Zr6MnNi (I4/mmm)

Zr6MnNi was derived from Hf6FeNi (I4/mmm) by replacing Hf by Zr, then replacing Fe by Mn.

Method
We optimised the atoms and lattice with plane-wave r2SCAN in VASP, keeping the symmetry. For comparison we relaxed it with PBEsol (VASP) and the machine-learned potential MACE-MPA-0.

Computing times, on virtual CPUs of a shared Intel Xeon server
Method | k-points | One run
r2SCAN (VASP) | 8×8×8 | not given
r2SCAN (GPAW) | 8×8×8 | 28 min on 8 CPUs
PBEsol (VASP) | 8×8×8 | not given
MACE-MPA-0 | n/a | under 1 s on 1 CPU
One run is the wall time to compute the 8-atom cell from scratch, at fixed geometry with those k-points, plus any analysis of its bands, orbitals and charges, which differs between methods.

The properties listed below are for a state with no moment on Mn or Ni. The formation energy's elemental references include antiferromagnetic fcc Mn. The density of states is a broadened average over interpolated bands, and can be 20% or more from the value at the Fermi level itself.

Structure
The crystal is tetragonal (I4/mmm). Its primitive cell in JSON:
{"lattice_angstrom": [[-4.5609, 0.0, 0.0], [0.0, -4.5609, 0.0], [-2.2804, -2.2804, 7.5367]], "species": ["Mn", "Ni", "Zr", "Zr", "Zr", "Zr", "Zr", "Zr"], "fractional": [[0.0, 0.0, 0.0], [0.5, 0.5, 0.0], [0.7539, 0.7539, 0.4922], [0.2461, 0.2461, 0.5078], [0.8957, 0.3957, 0.2085], [0.1043, 0.6043, 0.7915], [0.3957, 0.8957, 0.2085], [0.6043, 0.1043, 0.7915]]}

Stability
At 0 K, MACE-MPA-0 finds no imaginary vibration in a supercell of 64 atoms.

Properties
Method | Formation energy (eV/atom) | Volume per atom (Å³) | Bulk modulus (GPa) | Density of states at E_F (states/eV per atom)
r2SCAN | −0.030 | 19.60 | n/a | 1.15
PBEsol | −0.106 | 18.84 | n/a | 1.16
MACE-MPA-0 | −0.105 | 19.78 | 102 | n/a

It has no band gap in r2SCAN.